Relaxed structures: TbAu2Si2

Films of TbAu2Si2 with (100) faces were cut to different thicknesses. Each has the bulk's composition, and bare surfaces. The in-plane lattice was held at the bulk's, and all atoms relaxed.

TbAu2Si2 (I4/mmm), spin-polarized, relaxed in PBEsol:
{"group": "I4/mmm", "cell": {"a": 4.239, "c": 10.074}, "sites": [["Au", "4d", 0, 0.5, 0.25], ["Si", "4e", 0, 0, 0.3866], ["Tb", "2a", 0, 0, 0]]}

The (100) surface of TbAu2Si2 (I4/mmm), 4.2 Å film, spin-polarized, relaxed in PBEsol:
10
Lattice="10.0734 0 0 0 4.2386 0 0 0 15.1192" pbc="T T F"
Au 2.558 0 6.434
Au 7.516 0 6.434
Si 1.253 2.119 6.499
Si 8.82 2.119 6.499
Tb 5.037 2.119 6.919
Tb 0 0 8.2
Si 3.784 0 8.62
Si 6.29 0 8.62
Au 2.479 2.119 8.685
Au 7.594 2.119 8.685

The (100) surface of TbAu2Si2 (I4/mmm), 6.4 Å film, spin-polarized, relaxed in PBEsol:
15
Lattice="10.0734 0 0 0 4.2386 0 0 0 17.2385" pbc="T T F"
Si 1.18 2.119 6.32
Si 8.893 2.119 6.32
Au 2.436 0 6.524
Au 7.637 0 6.524
Tb 5.037 2.119 6.741
Tb 0 0 8.619
Si 3.855 0 8.619
Si 6.219 0 8.619
Au 2.38 2.119 8.619
Au 7.694 2.119 8.619
Tb 5.037 2.119 10.497
Au 2.436 0 10.714
Au 7.637 0 10.714
Si 1.18 2.119 10.919
Si 8.893 2.119 10.919
